Orthorhombic ZnSiN2 from first principles

ZnSiN2 was modelled from ZnGeN2 (Ima2; itself made from SnGeN2 by substitution) by replacing Ge by Si.

VASP relaxed the cell in r2SCAN, with PBE PAW potentials (N, Si, Zn), a 520 eV cutoff, Gaussian smearing of 0.1 eV. A copy was also relaxed with LDA (VASP) and the machine-learned potential PET-MAD-S 1.6.

Computing times, on virtual CPUs of a shared server
Method | k-points | One run
r2SCAN (VASP) | 9×9×9 | 4.7 min on 8 CPUs
LDA (VASP) | 9×9×9 | 2.2 min on 1 CPU
SCAN (VASP) | 9×9×9 | 13 min on 2 CPUs
PET-MAD-S 1.6 | n/a | under 1 s on 1 CPU
One run is the wall time to compute the 8-atom cell from scratch, at fixed geometry with those k-points, plus any analysis of its bands, orbitals and charges, which differs between methods.

A machine-learned potential finds that this structure, once disturbed, distorts and gains at least 393 meV per atom. The density of states is a broadened average over interpolated bands, and can be 20% or more from the value at the Fermi level itself. The orbitals' densities at the program's own Fermi level add up to more than the r2SCAN density of states. Two such values in three are over 10% too low, and some by half.

{"space_group": "Ima2 (No. 46)", "abc_angstrom": [5.352, 7.03, 5.038], "angles": [90, 90, 90], "sites": [["N", "4b", 0.75, 0.1512, 0.0802], ["N", "4a", 0, 0, 0.6138], ["Zn", "4b", 0.25, 0.068, 0.313], ["Si", "4b", 0.25, 0.6304, 0.243]]}

Property | r2SCAN | LDA | PET-MAD-S 1.6
Formation energy (eV/atom) | −0.550 | −0.642 | −0.580
Volume per atom (Å³) | 11.85 | 11.61 | 11.71
Density of states at E_F (states/eV per atom) | 0.02 | 0.06 | n/a

It has no band gap in r2SCAN, and the states at the Fermi level are mainly N p.

A sample of this composition has been made, with a cell that fits Pna21 (Häusler et al., 2017).

At 0 K, PET-MAD-S 1.6 finds it unstable, with imaginary vibration at the zone centre (down to 230i cm⁻¹).